Relaxed structures: GeSi3C

Biaxial strain was applied to GeSi3C in the (0001) plane. Positive strain is tensile. Indices refer to the conventional cell of the ordered crystal (R3m). The atoms and the rest of the lattice relaxed, so that the only stress is the imposed one.

GeSi3C (R3m), +1.2% biaxial strain in the (0001) plane, relaxed in PBE (VASP):
{"group": "R3m", "cell": {"a": 3.651, "c": 44.971}, "sites": [["C", "3a", 0, 0, 0.5461], ["C", "3a", 0, 0, 0.7523], ["Ge", "3a", 0, 0, 0.7073], ["Ge", "3a", 0, 0, 0.8931], ["Si", "3a", 0, 0, 0.0978], ["Si", "3a", 0, 0, 0.1501], ["Si", "3a", 0, 0, 0.3002], ["Si", "3a", 0, 0, 0.3523], ["Si", "3a", 0, 0, 0.5036], ["Si", "3a", 0, 0, 0.9471]]}

GeSi3C (R3m), +2.4% biaxial strain in the (0001) plane, relaxed in PBE (VASP):
{"group": "R3m", "cell": {"a": 3.694, "c": 44.785}, "sites": [["C", "3a", 0, 0, 0.5461], ["C", "3a", 0, 0, 0.7522], ["Ge", "3a", 0, 0, 0.707], ["Ge", "3a", 0, 0, 0.8931], ["Si", "3a", 0, 0, 0.0978], ["Si", "3a", 0, 0, 0.1504], ["Si", "3a", 0, 0, 0.3], ["Si", "3a", 0, 0, 0.3525], ["Si", "3a", 0, 0, 0.5034], ["Si", "3a", 0, 0, 0.9474]]}

GeSi3C (R3m), +3.6% biaxial strain in the (0001) plane, relaxed in PBE (VASP):
{"group": "R3m", "cell": {"a": 3.737, "c": 44.608}, "sites": [["C", "3a", 0, 0, 0.5461], ["C", "3a", 0, 0, 0.7521], ["Ge", "3a", 0, 0, 0.7068], ["Ge", "3a", 0, 0, 0.8931], ["Si", "3a", 0, 0, 0.0978], ["Si", "3a", 0, 0, 0.1506], ["Si", "3a", 0, 0, 0.2998], ["Si", "3a", 0, 0, 0.3526], ["Si", "3a", 0, 0, 0.5033], ["Si", "3a", 0, 0, 0.9477]]}

GeSi3C (R3m), +3.6% biaxial strain in the (0001) plane, other dimensions held, relaxed in PBE (VASP):
{"group": "R3m", "cell": {"a": 3.737, "c": 45.178}, "sites": [["C", "3a", 0, 0, 0.5459], ["C", "3a", 0, 0, 0.752], ["Ge", "3a", 0, 0, 0.707], ["Ge", "3a", 0, 0, 0.8931], ["Si", "3a", 0, 0, 0.0979], ["Si", "3a", 0, 0, 0.1505], ["Si", "3a", 0, 0, 0.3], ["Si", "3a", 0, 0, 0.3526], ["Si", "3a", 0, 0, 0.5034], ["Si", "3a", 0, 0, 0.9476]]}
